Crystal record: Sc5As4S (I4/mmm)

This crystal was derived from Sc5Sb4S (I4/mmm) by replacing Sb by As.

Structure relaxed by r2SCAN in our DFT code. Relaxed separately: PBEsol (our DFT code) and the machine-learned potential PET-OMat-S.

Computing times, on virtual CPUs of a shared Intel Xeon server
Method | k-points | One run
r2SCAN (our DFT code) | 7×7×7 | 90 s on 1 CPU
PBEsol (our DFT code) | 7×7×7 | 73 s on 1 CPU
HLE17 (VASP) | 7×7×7 | not given
r2SCAN+SOC (our DFT code) | 7×7×7 | 2.2 min on 2 CPUs
HSE06 (our DFT code) | 7×7×7 | 54 s on 12 CPUs
PET-OMat-S | n/a | under 1 s on 1 CPU
One run is the wall time to compute the 10-atom cell from scratch, at fixed geometry with those k-points, plus any analysis of its bands, orbitals and charges, which differs between methods.

The formation energy's elemental references include the S8 molecule. The density of states is a broadened average over interpolated bands, and can be 20% or more from the value at the Fermi level itself.

The crystal is tetragonal (I4/mmm). Its primitive cell in POSCAR format:
Sc5As4S
1.0
0 -3.8388 0
-3.8388 0 0
1.9194 -1.9194 -13.5496
S Sc As
1 5 4
Direct
0.5 0.5 0
0 0 0
0.2001 0.7999 0.5998
0.7999 0.2001 0.4002
0.4008 0.5992 0.1984
0.5992 0.4008 0.8016
0.0984 0.9016 0.8032
0.9016 0.0984 0.1968
0.3008 0.6992 0.3983
0.6992 0.3008 0.6017

Property | r2SCAN | PBEsol | PET-OMat-S
Formation energy (eV/atom) | −1.742 | −1.553 | −1.481
Volume per atom (Å³) | 19.97 | 19.27 | 20.13
Bulk modulus (GPa) | 94 | 95 | 87
Density of states at E_F (states/eV per atom) | 0.23 | 0.23 | n/a
Shear modulus (GPa) | 64 | 62 | 53
Debye temperature from elasticity (K) | 453 | 442 | 414
Highest phonon at Γ (cm⁻¹) | n/a | 300 | 277

It has no band gap in r2SCAN, and the states at the Fermi level are mainly Sc d. It has none in HSE06 either.

At 0 K, PBEsol finds no imaginary vibration at the zone centre.